Na3VSSe3 (R3m)

Na3VSSe3 was modelled from Ag3VSSe3 (R3m) by replacing Ag by Na.

Structure relaxed by HSE06 in our DFT code. Also run on that structure: MS2 (GPAW). Relaxed separately: r2SCAN (our DFT code) and the machine-learned potential PET-OMat-S+D3(BJ).

Computing times, on virtual CPUs of a shared AMD EPYC server
Method | k-points | One run
HSE06 (our DFT code) | 4×4×4 | 79 s on 4 CPUs
r2SCAN (our DFT code) | 5×5×5 | 65 s on 1 CPU
MS2 (GPAW) | 5×5×5 | not given
TASK (VASP) | 5×5×5 | not given
HSE12s (our DFT code) | 3×3×3 | 67 s on 2 CPUs
PET-OMat-S+D3(BJ) | n/a | under 1 s on 1 CPU
One run is the wall time to compute the 8-atom cell from scratch, at fixed geometry with those k-points, plus any analysis of its bands, orbitals and charges, which differs between methods. Semilocal runs correct the energies, forces and stresses of HSE06 (our DFT code) and HSE12s (our DFT code) for a coarse k-mesh, and a single run's time leaves them out.

The formation energy's elemental references include the S8 molecule.

data_Na3VSSe3
_symmetry_space_group_name_H-M 'R3m'
_symmetry_Int_Tables_number 160
_cell_length_a 9.765
_cell_length_b 9.765
_cell_length_c 12.537
_cell_angle_alpha 90
_cell_angle_beta 90
_cell_angle_gamma 120
loop_
_atom_site_label
_atom_site_fract_x
_atom_site_fract_y
_atom_site_fract_z
S1 0 0 0.9977
V1 0 0 0.1679
Se1 0.1272 0.2544 0.2281
Na1 0.1649 0.3298 0.002

Property | HSE06 | r2SCAN | PET-OMat-S+D3(BJ) | MS2
Band gap (eV) | 2.66 | 1.89 | n/a | 2.02
Formation energy (eV/atom) | −1.041 | −1.082 | −0.809 | n/a
Volume per atom (Å³) | 43.14 | 42.63 | 40.78 | n/a
Bulk modulus (GPa) | 9 | 9 | n/a | n/a
Harmonic-mean electron mass (m_e) | n/a | 2.998 | n/a | n/a
Shear modulus (GPa) | 3 | 3 | n/a | n/a

In HSE06 the gap is indirect. TASK in the program VASP disagrees on the harmonic-mean electron mass, giving 4.092 m_e. Local-orbital optB88-vdW in the program CP2K has no result, as it failed a test of convergence.

At 0 K, PBEsol in our DFT code finds no imaginary vibration at the zone centre, though PET-OMat-S+D3(BJ) finds almost no stiffness against one strain.